Crystal record: AgAuO2 (Pmmm)

AgAuO2 was modelled from AgCuO2 (Pmmm) by replacing Cu by Au.

Our DFT code relaxed the cell in PBEsol, with our DFT code's soft PAW datasets, plane waves to 420 eV, Gaussian smearing of 0.1 eV. A copy was also relaxed with the machine-learned potential MACE-MPA-0.

Computing times, on virtual CPUs of a shared AMD EPYC server
Method | k-points | One run
PBEsol (our DFT code) | 13×11×7 | 26 s on 1 CPU
r2SCAN (our DFT code) | 13×11×7 | 35 s on 1 CPU
rMS-RPBEl (VASP) | 13×11×7 | not given
HSE06 (our DFT code) | 11×9×6 | 28 s on 4 CPUs
MACE-MPA-0 | n/a | under 1 s on 1 CPU
One run is the wall time to compute the 4-atom cell from scratch, at fixed geometry with those k-points, plus any analysis of its bands, orbitals and charges, which differs between methods.

A machine-learned potential finds that this structure, once disturbed, distorts and gains at least 6 meV per atom. The plasma energy is the unscreened one, from the bands' slopes on the Fermi surface, which was sampled on a fine grid of its own, and not on the k-mesh. It is not the plasmon's energy, which is shifted by transitions between bands. Among metals that have been measured, Drude fits to optical data mostly come within 10% of such values for simple and noble metals. They are up to about 40% lower for transition metals and their compounds, and lower still for strongly correlated ones. The mean over directions is a root mean square. Spin-orbit coupling can matter with Au: in tests on metals with 5d elements, it lowered the plasma energy by 5% typically and 17% at most. The product ρλ of resistivity and mean free path follows from the Fermi surface alone, which was sampled on a fine grid of its own, and not on the k-mesh. It assumes one mean free path λ for all electrons, and gives neither ρ nor λ by itself. The smaller it is, the less resistivity a thin film's or wire's surfaces add. As a guide to real films it is rough: among metals that have been measured, fits to resistivity against thickness match it for some, and are larger for most, at times tenfold. The mean over directions is a harmonic one. Spin-orbit coupling can matter with Au: in tests on W and Pt, it raised ρλ by 10 to 25%.

The crystal is orthorhombic, Pmmm (No. 47), with a = 3.071 Å, b = 3.426 Å, c = 5.619 Å. Its sites are O 2r (0, 1/2, 0.264); Au 1h (1/2, 1/2, 1/2); Ag 1a (0, 0, 0).

Formation energy (eV/atom): PBEsol gives −0.098, MACE-MPA-0 gives −0.255
Volume per atom (Å³): PBEsol gives 14.78, MACE-MPA-0 gives 15.34
Drude plasma energy (mean over directions), in eV: PBEsol gives 2.53
Resistivity times mean free path, ρλ (mean over directions), in 10⁻¹⁶ Ω m²: PBEsol gives 28.7

It has no band gap in PBEsol, and the states at the Fermi level are mainly O p, Ag d and Au d. In VASP, PBEsol gives a Drude plasma energy (mean over directions) of 2.61 eV. r2SCAN in our DFT code disagrees on the resistivity times mean free path, ρλ (mean over directions), giving 57.5 × 10⁻¹⁶ Ω m². Local-orbital LDA in the program SIESTA disagrees on the resistivity times mean free path, ρλ (mean over directions), giving 17.5 × 10⁻¹⁶ Ω m².

At 0 K, PBEsol finds almost no stiffness against one strain.